LaYNb2O8 (P2)

This crystal was derived from LaYTa2O8 (P2; itself made from YTaO4 by substitution) by replacing Ta by Nb.

How was it computed?
The geometry is from PBE (VASP, 520 eV cutoff) under symmetry constraints. Values from the machine-learned potential MACE-MPA-0 follow a separate relaxation.

Computing times, on virtual CPUs of a shared server
Method | k-points | One run
PBE (VASP) | 5×4×5 | 3.2 min on 2 CPUs
MACE-MPA-0 | n/a | under 1 s on 1 CPU
One run is the wall time to compute the 12-atom cell from scratch, at fixed geometry with those k-points, plus any analysis of its bands, orbitals and charges, which differs between methods.

In PBE, the conduction edge lies off the points of symmetry and was only roughly located, which at times puts the electron mass 10% or more off.

Where are the atoms?
The crystal is monoclinic (P2). Its primitive cell in extended XYZ format, in Å:
12
Lattice="5.22 0 0.0272 0 5.6301 0 -0.5932 0 5.4007" pbc="T T T"
O 1.134 0.55 1.87
O 3.493 0.55 3.558
O 3.8 5.139 0.759
O 0.826 5.139 4.669
O 1.288 3.142 1.264
O 3.339 3.142 4.164
O 3.67 2.428 1.427
O 0.957 2.428 4.001
Y 0 1.353 0
La -0.297 4.289 2.7
Nb 2.313 1.716 2.714
Nb 2.61 3.905 0.014

La has 8 O at 2.42 to 2.59 Å; Y has 8 O at 2.33 to 2.54 Å; Nb has 6 O at 1.86 to 2.30 Å.

What does the calculation predict?
Property | PBE | MACE-MPA-0
Band gap (eV) | 3.38 | n/a
Formation energy (eV/atom) | −3.189 | −3.259
Volume per atom (Å³) | 13.23 | 13.44
Bulk modulus (GPa) | n/a | 136
Harmonic-mean electron mass (m_e) | 1.924 | n/a
Harmonic-mean hole mass (m_e) | 1.97 | n/a

In PBE the gap is indirect; the valence edge is mainly O p; the conduction edge is mainly Nb d.

What is known of its stability?
At 0 K, MACE-MPA-0 finds no imaginary vibration in a supercell of 48 atoms.